PdAuIn2 (Fm-3m)

PdAuIn2 was built from PdNiIn2 (Fm-3m) by replacing Ni by Au.

Our DFT code relaxed the cell in r2SCAN, with our DFT code's soft PAW datasets, plane waves to 500 eV, Gaussian smearing of 0.1 eV. A copy was also relaxed with PBEsol (our DFT code).

Computing times, on virtual CPUs of a shared Intel Xeon server
Method | k-points | One run
r2SCAN (our DFT code) | 11×11×11 | 54 s on 1 CPU
PBEsol (our DFT code) | 11×11×11 | 28 s on 1 CPU
SCAN (VASP) | 11×11×11 | not given
OFR2 (VASP) | 11×11×11 | not given
HSE06 (our DFT code) | 9×9×9 | 2.3 min on 6 CPUs
HISS+SOC (our DFT code) | 9×9×9 | 2.4 min on 16 CPUs
One run is the wall time to compute the 4-atom cell from scratch, at fixed geometry with those k-points, plus any analysis of its bands, orbitals and charges, which differs between methods.

The plasma energy is the unscreened one, from the bands' slopes on the Fermi surface, which was sampled on a fine grid of its own, and not on the k-mesh. It is not the plasmon's energy, which is shifted by transitions between bands. Among metals that have been measured, Drude fits to optical data mostly come within 10% of such values for simple and noble metals. They are up to about 40% lower for transition metals and their compounds, and lower still for strongly correlated ones. Spin-orbit coupling can matter with Au: in tests on metals with 5d elements, it lowered the plasma energy by 5% typically and 17% at most. The product ρλ of resistivity and mean free path follows from the Fermi surface alone, which was sampled on a fine grid of its own, and not on the k-mesh. It assumes one mean free path λ for all electrons, and gives neither ρ nor λ by itself. The smaller it is, the less resistivity a thin film's or wire's surfaces add. As a guide to real films it is rough: among metals that have been measured, fits to resistivity against thickness match it for some, and are larger for most, at times tenfold. Spin-orbit coupling can matter with Au: in tests on W and Pt, it raised ρλ by 10 to 25%.

Method | Formation energy (eV/atom) | Volume per atom (Å³) | Drude plasma energy (mean over directions), in eV | Resistivity times mean free path, ρλ (mean over directions), in 10⁻¹⁶ Ω m²
r2SCAN | −0.319 | 18.65 | 7.08 | 12.33
PBEsol | −0.298 | 18.27 | 6.89 | 12.15

It has no band gap in r2SCAN, and the states at the Fermi level are mainly In p and In s. It has none in HSE06 or HISS+SOC either.

At 0 K, PBEsol finds an imaginary vibration in a supercell of 500 atoms, which may only come from too few k-points.

The crystal is cubic (Fm-3m). Its primitive cell in POSCAR format:
PdAuIn2
1.0
0 3.3413 3.3413
3.3413 0 3.3413
3.3413 3.3413 0
Au Pd In
1 1 2
Direct
0 0 0
0.5 0.5 0.5
0.25 0.25 0.25
0.75 0.75 0.75